Orthorhombic SnTeO4 from first principles

This crystal was modelled from SnSO4 (P21/c) by replacing S by Te.

Method
We optimised the atoms and lattice with plane-wave PBEsol in our DFT code, keeping the symmetry. We then ran the hybrid HSE06@PBE (GPAW) on the result. For comparison we relaxed it with the machine-learned potential MACE-MPA-0.

Computing times, on virtual CPUs of a shared Intel Xeon (Granite Rapids) server
Method | k-points | One run
PBEsol (our DFT code) | 3×2×3 | 2.3 min on 1 CPU
r2SCAN+rVV10 (our DFT code) | 3×2×3 | 89 s on 1 CPU
HSE06@PBE (GPAW) | 2×1×2 | not given
MACE-MPA-0 | n/a | under 1 s on 1 CPU
One run is the wall time to compute the 24-atom cell from scratch, at fixed geometry with those k-points, plus any analysis of its bands, orbitals and charges, which differs between methods.

A machine-learned potential finds that this structure, once disturbed, distorts and gains at least 30 meV per atom. The HSE06@PBE k-mesh misses a band edge, which was reached by a step of 0.14 eV along the PBEsol bands. Spin-orbit coupling is left out of the properties listed below, though the crystal holds Te. In PBEsol, the conduction edge lies off the points of symmetry and was only roughly located, which at times puts the electron mass 10% or more off.

Structure
data_SnTeO4
_symmetry_space_group_name_H-M 'Pnma'
_symmetry_Int_Tables_number 62
_cell_length_a 9.16
_cell_length_b 6.068
_cell_length_c 7.577
_cell_angle_alpha 90
_cell_angle_beta 90
_cell_angle_gamma 90
loop_
_atom_site_label
_atom_site_fract_x
_atom_site_fract_y
_atom_site_fract_z
O1 0.2344 0.75 0.4722
O2 0.0809 0.5012 0.195
O3 0.1027 0.25 0.5442
Te1 0.0697 0.75 0.3338
Sn1 0.2422 0.25 0.2683

Properties
Method | Band gap (eV) | Formation energy (eV/atom) | Volume per atom (Å³) | Harmonic-mean electron mass (m_e)
PBEsol | 1.49 | −0.918 | 17.55 | 1.080
HSE06@PBE | 2.65 | n/a | n/a | n/a
MACE-MPA-0 | n/a | −1.118 | 19.75 | n/a

In PBEsol the gap is indirect; the valence edge is mainly O p and Sn s; the conduction edge is mainly O p and Te s.

Stability
At 0 K, PBEsol finds it unstable, with imaginary vibration at the zone centre (down to 44i cm⁻¹).